Relaxed structures: ZrVO4

In ZrVO4, the spins of the V atoms were started parallel, alternating in sign from one plane of V to the next, or absent. The atoms, the lattice and the sizes of the moments relaxed in each state.

ZrVO4 (Pmc21), spins ferromagnetic, relaxed in PBEsol:
{"group": "Pmc2_1", "cell": {"a": 3.845, "b": 9.224, "c": 5.893}, "sites": [["O", "2a", 0, 0.0475, 0.8253], ["O", "2a", 0, 0.3544, 0.4955], ["O", "2b", 0.5, 0.1889, 0.4582], ["O", "2b", 0.5, 0.4933, 0.2239], ["V", "2b", 0.5, 0.3965, 0.4753], ["Zr", "2a", 0, 0.1255, 0.5218]]}

ZrVO4 (Pmc21), no spin, relaxed in PBEsol:
{"group": "Pmc2_1", "cell": {"a": 3.854, "b": 9.086, "c": 5.864}, "sites": [["O", "2a", 0, 0.0513, 0.8301], ["O", "2a", 0, 0.3608, 0.4831], ["O", "2b", 0.5, 0.1857, 0.4548], ["O", "2b", 0.5, 0.494, 0.7341], ["V", "2b", 0.5, 0.3946, 0.4752], ["Zr", "2a", 0, 0.1265, 0.5228]]}
